Relaxed structures: TlCu3Se2

In TlCu3Se2, a fraction x of the Se atoms was replaced by S. Every composition used one cell of 12 atoms with 4 of these sites, and the atoms and the lattice relaxed.

TlCu3Se2 (C2/m), relaxed in HISS (our DFT code):
{"group": "C2/m", "cell": {"a": 15.291, "b": 4.009, "c": 8.517, "beta": 111.6}, "sites": [["Cu", "4i", 0.0613, 0, 0.4044], ["Cu", "4i", 0.0887, 0.5, 0.6331], ["Cu", "4i", 0.1883, 0.5, 0.449], ["Se", "4i", 0.0229, 0.5, 0.2322], ["Se", "4i", 0.1937, 0, 0.6755], ["Tl", "4i", 0.1355, 0, 0.0498]]}

TlCu3Se2 (C2/m), relaxed in LDA (SIESTA):
{"group": "C2/m", "cell": {"a": 14.48, "b": 3.798, "c": 8.5, "beta": 111.04}, "sites": [["Cu", "4i", 0.0546, 0, 0.412], ["Cu", "4i", 0.0776, 0.5, 0.6272], ["Cu", "4i", 0.1883, 0.5, 0.4628], ["Se", "4i", 0.0307, 0.5, 0.2165], ["Se", "4i", 0.1967, 0, 0.6845], ["Tl", "4i", 0.1393, 0, 0.0308]]}

Tl2Cu6Se3S (Cm), relaxed in PBEsol (our DFT code):
{"group": "Cm", "cell": {"a": 14.45, "b": 3.838, "c": 8.517, "beta": 110.58}, "sites": [["Cu", "2a", 0.0579, 0, 0.4105], ["Cu", "2a", 0.0898, 0.5, 0.6361], ["Cu", "2a", 0.1859, 0.5, 0.4436], ["Cu", "2a", 0.3105, 0, 0.5586], ["Cu", "2a", 0.4221, 0, 0.3829], ["Cu", "2a", 0.4432, 0.5, 0.595], ["S", "2a", 0.1878, 0, 0.6626], ["Se", "2a", 0.0232, 0.5, 0.2151], ["Se", "2a", 0.3093, 0.5, 0.3226], ["Se", "2a", 0.4768, 0, 0.7824], ["Tl", "2a", 0.1423, 0, 0.052], ["Tl", "2a", 0.3511, 0.5, 0.9385]]}

Tl2Cu6Se3S (Cm), relaxed in HSE06 (our DFT code):
{"group": "Cm", "cell": {"a": 14.952, "b": 3.972, "c": 8.67, "beta": 111.5}, "sites": [["Cu", "2a", 0.0588, 0, 0.4054], ["Cu", "2a", 0.0955, 0.5, 0.6398], ["Cu", "2a", 0.1852, 0.5, 0.4396], ["Cu", "2a", 0.3101, 0, 0.5599], ["Cu", "2a", 0.4166, 0, 0.3791], ["Cu", "2a", 0.4417, 0.5, 0.5985], ["S", "2a", 0.1873, 0, 0.6565], ["Se", "2a", 0.0199, 0.5, 0.2236], ["Se", "2a", 0.3096, 0.5, 0.329], ["Se", "2a", 0.4797, 0, 0.7725], ["Tl", "2a", 0.1387, 0, 0.0629], ["Tl", "2a", 0.3569, 0.5, 0.9333]]}

Tl2Cu6Se3S (Cm), relaxed in LDA (SIESTA):
{"group": "Cm", "cell": {"a": 14.187, "b": 3.792, "c": 8.482, "beta": 110.67}, "sites": [["Cu", "2a", 0.0568, 0, 0.4127], ["Cu", "2a", 0.0872, 0.5, 0.6368], ["Cu", "2a", 0.1862, 0.5, 0.4523], ["Cu", "2a", 0.3091, 0, 0.5495], ["Cu", "2a", 0.426, 0, 0.3859], ["Cu", "2a", 0.4458, 0.5, 0.5942], ["S", "2a", 0.1894, 0, 0.6673], ["Se", "2a", 0.0255, 0.5, 0.2094], ["Se", "2a", 0.3076, 0.5, 0.3181], ["Se", "2a", 0.4731, 0, 0.7876], ["Tl", "2a", 0.1435, 0, 0.0386], ["Tl", "2a", 0.3495, 0.5, 0.9477]]}

TlCu3SeS (C2/m), relaxed in PBEsol (our DFT code):
{"group": "C2/m", "cell": {"a": 14.228, "b": 3.82, "c": 8.544, "beta": 110.9}, "sites": [["Cu", "4i", 0.0582, 0, 0.4069], ["Cu", "4i", 0.088, 0.5, 0.6263], ["Cu", "4i", 0.1883, 0.5, 0.4308], ["S", "4i", 0.1858, 0, 0.6633], ["Se", "4i", 0.0194, 0.5, 0.2138], ["Tl", "4i", 0.1505, 0, 0.0648]]}

TlCu3SeS (C2/m), relaxed in HISS (our DFT code):
{"group": "C2/m", "cell": {"a": 14.732, "b": 3.943, "c": 8.672, "beta": 111.58}, "sites": [["Cu", "4i", 0.0602, 0, 0.4022], ["Cu", "4i", 0.0983, 0.5, 0.6405], ["Cu", "4i", 0.1869, 0.5, 0.4273], ["S", "4i", 0.1857, 0, 0.6554], ["Se", "4i", 0.0176, 0.5, 0.2236], ["Tl", "4i", 0.1417, 0, 0.061]]}

TlCu3SeS (C2/m), relaxed in HSE06 (our DFT code):
{"group": "C2/m", "cell": {"a": 14.684, "b": 3.943, "c": 8.773, "beta": 111.87}, "sites": [["Cu", "4i", 0.058, 0, 0.4024], ["Cu", "4i", 0.094, 0.5, 0.6323], ["Cu", "4i", 0.1871, 0.5, 0.4292], ["S", "4i", 0.1854, 0, 0.6544], ["Se", "4i", 0.0167, 0.5, 0.2224], ["Tl", "4i", 0.1445, 0, 0.073]]}

TlCu3SeS (C2/m), relaxed in LDA (SIESTA):
{"group": "C2/m", "cell": {"a": 13.968, "b": 3.774, "c": 8.485, "beta": 110.89}, "sites": [["Cu", "4i", 0.056, 0, 0.4076], ["Cu", "4i", 0.0848, 0.5, 0.6244], ["Cu", "4i", 0.1889, 0.5, 0.4405], ["S", "4i", 0.1872, 0, 0.6664], ["Se", "4i", 0.0212, 0.5, 0.2072], ["Tl", "4i", 0.1531, 0, 0.0576]]}

Tl2Cu6SeS3 (Cm), relaxed in PBEsol (our DFT code):
{"group": "Cm", "cell": {"a": 14.251, "b": 3.792, "c": 8.39, "beta": 110.95}, "sites": [["Cu", "2a", 0.0589, 0, 0.4029], ["Cu", "2a", 0.0908, 0.5, 0.6336], ["Cu", "2a", 0.1834, 0.5, 0.4129], ["Cu", "2a", 0.3085, 0, 0.5579], ["Cu", "2a", 0.4149, 0, 0.37], ["Cu", "2a", 0.4439, 0.5, 0.5946], ["S", "2a", 0.0215, 0.5, 0.2285], ["S", "2a", 0.1878, 0, 0.6676], ["S", "2a", 0.3152, 0.5, 0.3349], ["Se", "2a", 0.4783, 0, 0.7895], ["Tl", "2a", 0.1446, 0, 0.0603], ["Tl", "2a", 0.3521, 0.5, 0.9473]]}

Tl2Cu6SeS3 (Cm), relaxed in HSE06 (our DFT code):
{"group": "Cm", "cell": {"a": 14.675, "b": 3.916, "c": 8.576, "beta": 111.64}, "sites": [["Cu", "2a", 0.0587, 0, 0.399], ["Cu", "2a", 0.097, 0.5, 0.6411], ["Cu", "2a", 0.1824, 0.5, 0.4096], ["Cu", "2a", 0.3093, 0, 0.5607], ["Cu", "2a", 0.4095, 0, 0.3649], ["Cu", "2a", 0.4429, 0.5, 0.5993], ["S", "2a", 0.02, 0.5, 0.2371], ["S", "2a", 0.1869, 0, 0.6606], ["S", "2a", 0.3156, 0.5, 0.3426], ["Se", "2a", 0.481, 0, 0.7826], ["Tl", "2a", 0.1398, 0, 0.061], ["Tl", "2a", 0.3569, 0.5, 0.9413]]}

Tl2Cu6SeS3 (Cm), relaxed in LDA (SIESTA):
{"group": "Cm", "cell": {"a": 14.052, "b": 3.749, "c": 8.274, "beta": 110.95}, "sites": [["Cu", "2a", 0.0562, 0, 0.4], ["Cu", "2a", 0.0865, 0.5, 0.6278], ["Cu", "2a", 0.1855, 0.5, 0.4274], ["Cu", "2a", 0.3095, 0, 0.5534], ["Cu", "2a", 0.4169, 0, 0.369], ["Cu", "2a", 0.4456, 0.5, 0.5918], ["S", "2a", 0.0233, 0.5, 0.2218], ["S", "2a", 0.1887, 0, 0.6696], ["S", "2a", 0.3131, 0.5, 0.3289], ["Se", "2a", 0.4773, 0, 0.7954], ["Tl", "2a", 0.1467, 0, 0.0598], ["Tl", "2a", 0.3507, 0.5, 0.9551]]}

TlCu3S2 (C2/m), relaxed in HISS (our DFT code):
{"group": "C2/m", "cell": {"a": 14.683, "b": 3.89, "c": 8.384, "beta": 112.06}, "sites": [["Cu", "4i", 0.0579, 0, 0.3952], ["Cu", "4i", 0.0974, 0.5, 0.6498], ["Cu", "4i", 0.1843, 0.5, 0.4185], ["S", "4i", 0.0198, 0.5, 0.2335], ["S", "4i", 0.1869, 0, 0.6624], ["Tl", "4i", 0.1358, 0, 0.0459]]}

TlCu3S2 (C2/m), relaxed in LDA (SIESTA):
{"group": "C2/m", "cell": {"a": 14.112, "b": 3.722, "c": 8.095, "beta": 111.13}, "sites": [["Cu", "4i", 0.0552, 0, 0.4017], ["Cu", "4i", 0.085, 0.5, 0.6352], ["Cu", "4i", 0.1873, 0.5, 0.4343], ["S", "4i", 0.0249, 0.5, 0.2207], ["S", "4i", 0.1891, 0, 0.6756], ["Tl", "4i", 0.1416, 0, 0.0463]]}
